Relaxed structures from a DFT study of Au on Mg's site in MgO (Fm-3m)

They can include metastable forms, forms that only their symmetry keeps from distorting, and reference structures, such as a clean host or a free molecule. Many lattices were held, and may come from another functional.

A supercell with the defect (1 Au, 31 Mg and 32 O atoms, charge +1, net moment 2 μB), relaxed in r2SCAN:
64
Lattice="0 8.3859 0 -8.3859 0 0 0 0 8.3859" pbc="T T T"
O -6.215 0 0
Mg -4.193 0 0
O -2.172 0 0
Au 0 0 0
Mg -6.258 2.127 0
O -4.193 2.096 0
Mg -2.127 2.127 0
O 0 2.171 0
O -6.29 4.193 0
Mg -4.193 4.193 0
O -2.096 4.193 0
Mg 0 4.193 0
O 0 6.214 0
Mg -6.258 6.258 0
O -4.193 6.29 0
Mg -2.127 6.258 0
Mg -6.258 0 2.128
O -4.193 0 2.096
Mg -2.127 0 2.128
O -6.299 2.087 2.087
Mg -4.193 2.102 2.102
O -2.087 2.087 2.087
Mg 0 2.128 2.128
Mg -6.284 4.193 2.102
O -4.193 4.193 2.095
Mg -2.102 4.193 2.102
O 0 4.193 2.096
O -6.299 6.299 2.087
Mg -4.193 6.284 2.101
O -2.087 6.299 2.087
Mg 0 6.258 2.128
O 0 0 2.172
O -6.29 0 4.193
Mg -4.193 0 4.193
O -2.096 0 4.193
Mg 0 0 4.193
Mg -6.284 2.102 4.193
O -4.193 2.095 4.193
Mg -2.102 2.102 4.193
O 0 2.096 4.193
O -6.291 4.193 4.193
Mg -4.193 4.193 4.193
O -2.095 4.193 4.193
Mg 0 4.193 4.193
Mg -6.284 6.284 4.193
O -4.193 6.291 4.193
Mg -2.102 6.284 4.193
O 0 6.29 4.193
O 0 0 6.215
Mg -6.258 0 6.258
O -4.193 0 6.29
Mg -2.127 0 6.258
O -6.299 2.087 6.299
Mg -4.193 2.101 6.284
O -2.087 2.087 6.299
Mg 0 2.128 6.258
Mg -6.284 4.193 6.284
O -4.193 4.193 6.291
Mg -2.102 4.193 6.284
O 0 4.193 6.29
O -6.299 6.299 6.299
Mg -4.193 6.284 6.284
O -2.087 6.299 6.299
Mg 0 6.258 6.258

A supercell with the defect (1 Au, 107 Mg and 108 O atoms, charge +1, net moment 2 μB), relaxed in r2SCAN:
216
Lattice="0 12.5789 0 -12.5789 0 0 0 0 12.5789" pbc="T T T"
O -10.398 0 0
Mg -8.333 0 0
O -6.289 0 0
Mg -4.246 0 0
O -2.181 0 0
Au 0 0 0
Mg -10.448 2.131 0
O -8.38 2.097 0
Mg -6.289 2.109 0
O -4.199 2.097 0
Mg -2.131 2.131 0
O 0 2.181 0
O -10.481 4.199 0
Mg -8.377 4.202 0
O -6.289 4.195 0
Mg -4.202 4.202 0
O -2.097 4.198 0
Mg 0 4.246 0
Mg -10.47 6.289 0
O -8.384 6.289 0
Mg -6.289 6.289 0
O -4.195 6.289 0
Mg -2.109 6.289 0
O 0 6.289 0
Mg 0 8.333 0
O -10.481 8.38 0
Mg -8.377 8.377 0
O -6.289 8.384 0
Mg -4.202 8.377 0
O -2.098 8.38 0
Mg -10.448 10.448 0
Mg -2.131 10.448 0
O 0 10.397 0
O -8.38 10.481 0
Mg -6.289 10.47 0
O -4.199 10.481 0
Mg -10.448 0 2.131
O -8.38 0 2.097
Mg -6.289 0 2.109
O -4.199 0 2.098
Mg -2.131 0 2.131
O -10.492 2.087 2.087
Mg -8.378 2.101 2.101
O -6.289 2.096 2.097
Mg -4.201 2.101 2.101
O -2.087 2.087 2.087
Mg 0 2.131 2.131
Mg -10.478 4.201 2.101
O -8.388 4.191 2.096
Mg -6.289 4.196 2.1
O -4.191 4.191 2.096
Mg -2.101 4.201 2.101
O 0 4.199 2.098
O -10.483 6.29 2.096
Mg -8.383 6.29 2.1
O -6.289 6.29 2.097
Mg -4.196 6.29 2.1
O -2.096 6.289 2.096
Mg 0 6.29 2.109
Mg -10.478 8.378 2.101
O -8.388 8.388 2.096
Mg -6.289 8.383 2.1
O -4.191 8.388 2.096
Mg -2.101 8.378 2.101
O 0 8.38 2.097
Mg 0 10.448 2.131
O -10.492 10.492 2.087
Mg -8.378 10.478 2.101
O -6.289 10.483 2.096
Mg -4.201 10.478 2.101
O -2.087 10.492 2.087
O 0 0 2.181
O -10.481 0 4.199
Mg -8.377 0 4.202
O -6.289 0 4.195
Mg -4.202 0 4.202
O -2.097 0 4.199
Mg 0 0 4.246
Mg -10.478 2.101 4.201
O -8.388 2.096 4.191
Mg -6.289 2.1 4.196
O -4.191 2.096 4.191
Mg -2.101 2.101 4.201
O 0 2.098 4.199
O -10.483 4.191 4.191
Mg -8.384 4.195 4.195
O -6.289 4.193 4.193
Mg -4.195 4.195 4.195
O -2.096 4.191 4.191
Mg 0 4.202 4.202
Mg -10.479 6.29 4.196
O -8.386 6.29 4.193
Mg -6.289 6.29 4.195
O -4.193 6.289 4.193
Mg -2.1 6.29 4.196
O 0 6.29 4.195
O -10.483 8.388 4.191
Mg -8.384 8.384 4.195
O -6.289 8.386 4.193
Mg -4.195 8.384 4.195
O -2.096 8.388 4.191
Mg 0 8.377 4.202
Mg -10.478 10.478 4.201
O -8.388 10.483 4.191
Mg -6.289 10.479 4.196
O -4.191 10.483 4.191
Mg -2.101 10.478 4.201
O 0 10.481 4.199
Mg -10.47 0 6.289
O -8.384 0 6.289
Mg -6.289 0 6.289
O -4.195 0 6.289
Mg -2.109 0 6.289
O 0 0 6.289
O -10.482 2.096 6.29
Mg -8.383 2.1 6.29
O -6.289 2.097 6.29
Mg -4.196 2.1 6.29
O -2.096 2.096 6.29
Mg 0 2.109 6.29
Mg -10.479 4.196 6.29
O -8.386 4.193 6.29
Mg -6.289 4.195 6.29
O -4.193 4.193 6.29
Mg -2.1 4.196 6.29
O 0 4.195 6.29
O -10.482 6.289 6.289
Mg -8.384 6.289 6.289
O -6.289 6.289 6.289
Mg -4.195 6.289 6.289
O -2.097 6.289 6.289
Mg 0 6.289 6.289
Mg -10.479 8.383 6.289
O -8.386 8.386 6.289
Mg -6.289 8.384 6.289
O -4.193 8.386 6.289
Mg -2.1 8.383 6.289
O 0 8.384 6.289
O -10.483 10.483 6.289
Mg -8.383 10.479 6.289
O -6.29 10.482 6.289
Mg -4.196 10.479 6.289
O -2.096 10.482 6.289
Mg 0 10.47 6.289
Mg 0 0 8.333
O -10.481 0 8.38
Mg -8.377 0 8.377
O -6.289 0 8.384
Mg -4.202 0 8.377
O -2.097 0 8.38
Mg -10.478 2.101 8.378
O -8.388 2.096 8.388
Mg -6.289 2.1 8.383
O -4.191 2.096 8.388
Mg -2.101 2.101 8.378
O 0 2.097 8.38
O -10.483 4.191 8.388
Mg -8.384 4.195 8.384
O -6.289 4.193 8.386
Mg -4.195 4.195 8.384
O -2.096 4.191 8.388
Mg 0 4.202 8.377
Mg -10.479 6.289 8.383
O -8.386 6.289 8.386
Mg -6.289 6.289 8.384
O -4.193 6.289 8.386
Mg -2.1 6.289 8.383
O 0 6.289 8.384
O -10.483 8.388 8.388
Mg -8.384 8.384 8.384
O -6.289 8.386 8.386
Mg -4.195 8.384 8.384
O -2.096 8.388 8.388
Mg 0 8.377 8.377
Mg -10.478 10.478 8.378
O -8.388 10.483 8.388
Mg -6.289 10.479 8.383
O -4.191 10.483 8.388
Mg -2.101 10.477 8.378
O 0 10.481 8.38
Mg -10.448 0 10.448
Mg -2.131 0 10.448
O 0 0 10.398
Mg 0 2.131 10.448
Mg 0 10.448 10.448
O -8.38 0 10.481
Mg -6.289 0 10.47
O -4.199 0 10.481
O -10.492 2.087 10.492
Mg -8.378 2.101 10.478
O -6.289 2.096 10.483
Mg -4.201 2.101 10.478
O -2.087 2.086 10.492
Mg -10.478 4.201 10.478
O -8.388 4.191 10.483
Mg -6.289 4.196 10.479
O -4.191 4.191 10.483
Mg -2.101 4.201 10.478
O 0 4.198 10.482
O -10.483 6.289 10.482
Mg -8.383 6.289 10.479
O -6.289 6.289 10.482
Mg -4.196 6.289 10.479
O -2.096 6.289 10.482
Mg 0 6.289 10.47
Mg -10.478 8.378 10.477
O -8.388 8.388 10.483
Mg -6.289 8.383 10.479
O -4.191 8.388 10.483
Mg -2.101 8.378 10.477
O 0 8.38 10.481
O -10.492 10.492 10.492
Mg -8.378 10.478 10.478
O -6.289 10.482 10.482
Mg -4.201 10.478 10.477
O -2.087 10.492 10.492

A supercell with the defect (1 Au, 31 Mg and 32 O atoms, charge +1, net moment 2 μB), relaxed in HSE06 with r2SCAN's correction to the forces for the k-mesh:
64
Lattice="0 8.3936 0 -8.3936 0 0 0 0 8.3936" pbc="T T T"
O -6.232 0 0
Mg -4.197 0 0
O -2.162 0 0
Au 0 0 0
Mg -6.264 2.13 0
O -4.197 2.097 0
Mg -2.13 2.13 0
O 0 2.162 0
O -6.296 4.197 0
Mg -4.197 4.197 0
O -2.097 4.197 0
Mg 0 4.197 0
O 0 6.232 0
Mg -6.264 6.264 0
O -4.197 6.296 0
Mg -2.13 6.264 0
Mg -6.264 0 2.13
O -4.197 0 2.097
Mg -2.13 0 2.13
O -6.304 2.089 2.089
Mg -4.197 2.104 2.104
O -2.089 2.089 2.089
Mg 0 2.13 2.13
Mg -6.29 4.197 2.104
O -4.197 4.197 2.097
Mg -2.104 4.197 2.104
O 0 4.197 2.097
O -6.304 6.304 2.089
Mg -4.197 6.29 2.104
O -2.089 6.304 2.089
Mg 0 6.264 2.13
O 0 0 2.162
O -6.296 0 4.197
Mg -4.197 0 4.197
O -2.097 0 4.197
Mg 0 0 4.197
Mg -6.29 2.104 4.197
O -4.197 2.097 4.197
Mg -2.104 2.104 4.197
O 0 2.097 4.197
O -6.297 4.197 4.197
Mg -4.197 4.197 4.197
O -2.097 4.197 4.197
Mg 0 4.197 4.197
Mg -6.29 6.29 4.197
O -4.197 6.297 4.197
Mg -2.104 6.29 4.197
O 0 6.296 4.197
O 0 0 6.232
Mg -6.264 0 6.264
O -4.197 0 6.296
Mg -2.13 0 6.264
O -6.304 2.089 6.304
Mg -4.197 2.104 6.29
O -2.089 2.089 6.305
Mg 0 2.13 6.264
Mg -6.29 4.197 6.29
O -4.197 4.197 6.297
Mg -2.104 4.197 6.29
O 0 4.197 6.296
O -6.305 6.304 6.304
Mg -4.197 6.29 6.29
O -2.089 6.305 6.304
Mg 0 6.264 6.264

A supercell with the defect (1 Au, 31 Mg and 32 O atoms, charge +1, net moment 2 μB), relaxed in PBEsol with r2SCAN's correction to the forces for the k-mesh:
64
Lattice="0 8.4158 0 -8.4158 0 0 0 0 8.4158" pbc="T T T"
O -6.242 0 0
Mg -4.208 0 0
O -2.174 0 0
Au 0 0 0
Mg -6.283 2.133 0
O -4.208 2.102 0
Mg -2.133 2.133 0
O 0 2.174 0
O -6.313 4.208 0
Mg -4.208 4.208 0
O -2.102 4.208 0
Mg 0 4.208 0
O 0 6.242 0
Mg -6.282 6.283 0
O -4.208 6.313 0
Mg -2.133 6.283 0
Mg -6.283 0 2.133
O -4.208 0 2.102
Mg -2.133 0 2.133
O -6.321 2.094 2.094
Mg -4.208 2.109 2.109
O -2.094 2.094 2.094
Mg 0 2.133 2.133
Mg -6.307 4.208 2.109
O -4.208 4.208 2.102
Mg -2.109 4.208 2.109
O 0 4.208 2.102
O -6.321 6.321 2.094
Mg -4.208 6.307 2.109
O -2.094 6.321 2.094
Mg 0 6.283 2.133
O 0 0 2.174
O -6.313 0 4.208
Mg -4.208 0 4.208
O -2.102 0 4.208
Mg 0 0 4.208
Mg -6.307 2.109 4.208
O -4.208 2.102 4.208
Mg -2.109 2.109 4.208
O 0 2.102 4.208
O -6.314 4.208 4.208
Mg -4.208 4.208 4.208
O -2.102 4.208 4.208
Mg 0 4.208 4.208
Mg -6.307 6.307 4.208
O -4.208 6.314 4.208
Mg -2.109 6.307 4.208
O 0 6.313 4.208
O 0 0 6.242
Mg -6.283 0 6.283
O -4.208 0 6.313
Mg -2.133 0 6.283
O -6.321 2.094 6.321
Mg -4.208 2.109 6.307
O -2.094 2.094 6.321
Mg 0 2.133 6.283
Mg -6.307 4.208 6.307
O -4.208 4.208 6.314
Mg -2.109 4.208 6.307
O 0 4.208 6.313
O -6.321 6.321 6.321
Mg -4.208 6.307 6.307
O -2.094 6.321 6.321
Mg 0 6.283 6.283
